Relaxed structures: MnCo2Sn

In MnCo2Sn, a fraction x of the Sn atoms was replaced by Pb. Every composition used one cell of 16 atoms with 4 of these sites, and the atoms and the lattice relaxed.

MnCo2Sn (Fm-3m), spin-polarized, relaxed in r2SCAN+rVV10 (VASP):
{"group": "Fm-3m", "cell": {"a": 5.934}, "sites": [["Co", "8c", 0.25, 0.25, 0.25], ["Mn", "4a", 0, 0, 0], ["Sn", "4b", 0, 0, 0.5]]}

Mn4Co8Sn3Pb (Pm-3m), spin-polarized, relaxed in r2SCAN+rVV10 (VASP):
{"group": "Pm-3m", "cell": {"a": 5.962}, "sites": [["Co", "8g", 0.2471, 0.2471, 0.2471], ["Mn", "1a", 0, 0, 0], ["Mn", "3c", 0, 0.5, 0.5], ["Pb", "1b", 0.5, 0.5, 0.5], ["Sn", "3d", 0, 0, 0.5]]}

Mn2Co4SnPb (P4/mmm), spin-polarized, relaxed in PBEsol (VASP):
{"group": "P4/mmm", "cell": {"a": 4.206, "c": 5.964}, "sites": [["Co", "4i", 0, 0.5, 0.243], ["Mn", "1a", 0, 0, 0], ["Mn", "1d", 0.5, 0.5, 0.5], ["Pb", "1b", 0, 0, 0.5], ["Sn", "1c", 0.5, 0.5, 0]]}

Mn2Co4SnPb (P4/mmm), spin-polarized, relaxed in r2SCAN+rVV10 (VASP):
{"group": "P4/mmm", "cell": {"a": 4.233, "c": 5.996}, "sites": [["Co", "4i", 0, 0.5, 0.244], ["Mn", "1a", 0, 0, 0], ["Mn", "1d", 0.5, 0.5, 0.5], ["Pb", "1b", 0, 0, 0.5], ["Sn", "1c", 0.5, 0.5, 0]]}

Mn4Co8SnPb3 (Pm-3m), spin-polarized, relaxed in r2SCAN+rVV10 (VASP):
{"group": "Pm-3m", "cell": {"a": 6.018}, "sites": [["Co", "8g", 0.2468, 0.2468, 0.2468], ["Mn", "1b", 0.5, 0.5, 0.5], ["Mn", "3d", 0, 0, 0.5], ["Pb", "3c", 0, 0.5, 0.5], ["Sn", "1a", 0, 0, 0]]}

MnCo2Pb (Fm-3m), spin-polarized, relaxed in r2SCAN+rVV10 (VASP):
{"group": "Fm-3m", "cell": {"a": 6.046}, "sites": [["Co", "8c", 0.25, 0.25, 0.25], ["Mn", "4a", 0, 0, 0], ["Pb", "4b", 0, 0, 0.5]]}
